Relaxed structures: Hf3ZrO8

A uniaxial stress strained Hf3ZrO8 along [001]. Positive strain is tensile. Indices refer to the conventional cell of the ordered crystal (Pmm2). On the tetragonal axes of the simpler crystal in which Zr and Hf aren't told apart, [001] is of the type <001>. The atoms and the rest of the lattice relaxed, so that the only stress is the imposed one.

Hf3ZrO8 (Pmm2), -1% uniaxial strain along [001], relaxed in LDA (VASP):
{"group": "Pmm2", "cell": {"a": 3.541, "b": 7.08, "c": 5.034}, "sites": [["Hf", "1c", 0.5, 0, 0.5008], ["Hf", "2g", 0, 0.249, 0], ["O", "1a", 0, 0, 0.2096], ["O", "1a", 0, 0, 0.709], ["O", "1b", 0, 0.5, 0.2079], ["O", "1b", 0, 0.5, 0.713], ["O", "2h", 0.5, 0.2475, 0.7912], ["O", "2h", 0.5, 0.2483, 0.289], ["Zr", "1d", 0.5, 0.5, 0.4993]]}

Hf3ZrO8 (Pmm2), -0.5% uniaxial strain along [001], relaxed in LDA (VASP):
{"group": "Pmm2", "cell": {"a": 3.538, "b": 7.076, "c": 5.06}, "sites": [["Hf", "1c", 0.5, 0, 0.5008], ["Hf", "2g", 0, 0.2491, 0], ["O", "1a", 0, 0, 0.208], ["O", "1a", 0, 0, 0.7074], ["O", "1b", 0, 0.5, 0.2064], ["O", "1b", 0, 0.5, 0.7115], ["O", "2h", 0.5, 0.2475, 0.7928], ["O", "2h", 0.5, 0.2483, 0.2905], ["Zr", "1d", 0.5, 0.5, 0.4993]]}

Hf3ZrO8 (Pmm2), +0.5% uniaxial strain along [001], relaxed in LDA (VASP):
{"group": "Pmm2", "cell": {"a": 3.534, "b": 7.067, "c": 5.11}, "sites": [["Hf", "1c", 0.5, 0, 0.5008], ["Hf", "2g", 0, 0.2491, 0], ["O", "1a", 0, 0, 0.2049], ["O", "1a", 0, 0, 0.7042], ["O", "1b", 0, 0.5, 0.2034], ["O", "1b", 0, 0.5, 0.7086], ["O", "2h", 0.5, 0.2475, 0.7958], ["O", "2h", 0.5, 0.2483, 0.2936], ["Zr", "1d", 0.5, 0.5, 0.4993]]}

Hf3ZrO8 (Pmm2), +1% uniaxial strain along [001], relaxed in LDA (VASP):
{"group": "Pmm2", "cell": {"a": 3.532, "b": 7.063, "c": 5.136}, "sites": [["Hf", "1c", 0.5, 0, 0.5008], ["Hf", "2g", 0, 0.2491, 0], ["O", "1a", 0, 0, 0.2033], ["O", "1a", 0, 0, 0.7027], ["O", "1b", 0, 0.5, 0.202], ["O", "1b", 0, 0.5, 0.7072], ["O", "2h", 0.5, 0.2475, 0.7973], ["O", "2h", 0.5, 0.2483, 0.2951], ["Zr", "1d", 0.5, 0.5, 0.4993]]}

Hf3ZrO8 (Pmm2), +1% uniaxial strain along [001], other dimensions held, relaxed in LDA (VASP):
{"group": "Pmm2", "cell": {"a": 3.536, "b": 7.071, "c": 5.136}, "sites": [["Hf", "1c", 0.5, 0, 0.5009], ["Hf", "2g", 0, 0.2491, 0], ["O", "1a", 0, 0, 0.203], ["O", "1a", 0, 0, 0.7024], ["O", "1b", 0, 0.5, 0.2017], ["O", "1b", 0, 0.5, 0.7069], ["O", "2h", 0.5, 0.2474, 0.7976], ["O", "2h", 0.5, 0.2483, 0.2953], ["Zr", "1d", 0.5, 0.5, 0.4993]]}
